Relaxed structures: Sr2HfZrO6

Biaxial strain was applied to Sr2HfZrO6 in the (001) plane. Positive strain is tensile. The atoms and the rest of the lattice relaxed, so that the only stress is the imposed one.

Sr2HfZrO6 (P4/mbm), -2.4% biaxial strain in the (001) plane, relaxed in PBE (VASP):
{"group": "P4/mbm", "cell": {"a": 5.657, "c": 8.478}, "sites": [["Hf", "2b", 0, 0, 0.5], ["O", "4e", 0, 0, 0.2516], ["O", "4g", 0.1842, 0.3158, 0], ["O", "4h", 0.1902, 0.6902, 0.5], ["Sr", "4f", 0, 0.5, 0.2516], ["Zr", "2a", 0, 0, 0]]}

Sr2HfZrO6 (P4/mbm), -1.2% biaxial strain in the (001) plane, relaxed in PBE (VASP):
{"group": "P4/mbm", "cell": {"a": 5.727, "c": 8.419}, "sites": [["Hf", "2b", 0, 0, 0.5], ["O", "4e", 0, 0, 0.2515], ["O", "4g", 0.188, 0.312, 0], ["O", "4h", 0.1948, 0.6948, 0.5], ["Sr", "4f", 0, 0.5, 0.2516], ["Zr", "2a", 0, 0, 0]]}

Sr2HfZrO6 (P4/mbm), +1.2% biaxial strain in the (001) plane, relaxed in PBE (VASP):
{"group": "P4/mbm", "cell": {"a": 5.866, "c": 8.315}, "sites": [["Hf", "2b", 0, 0, 0.5], ["O", "4e", 0, 0, 0.2513], ["O", "4g", 0.1953, 0.3047, 0], ["O", "4h", 0.2032, 0.7032, 0.5], ["Sr", "4f", 0, 0.5, 0.2514], ["Zr", "2a", 0, 0, 0]]}

Sr2HfZrO6 (P4/mbm), +2.4% biaxial strain in the (001) plane, relaxed in PBE (VASP):
{"group": "P4/mbm", "cell": {"a": 5.936, "c": 8.27}, "sites": [["Hf", "2b", 0, 0, 0.5], ["O", "4e", 0, 0, 0.2512], ["O", "4g", 0.1987, 0.3013, 0], ["O", "4h", 0.207, 0.707, 0.5], ["Sr", "4f", 0, 0.5, 0.2513], ["Zr", "2a", 0, 0, 0]]}

Sr2HfZrO6 (P4/mbm), +2.4% biaxial strain in the (001) plane, other dimensions held, relaxed in PBE (VASP):
{"group": "P4/mbm", "cell": {"a": 5.936, "c": 8.365}, "sites": [["Hf", "2b", 0, 0, 0.5], ["O", "4e", 0, 0, 0.2514], ["O", "4g", 0.1988, 0.3012, 0], ["O", "4h", 0.2068, 0.7068, 0.5], ["Sr", "4f", 0, 0.5, 0.2514], ["Zr", "2a", 0, 0, 0]]}
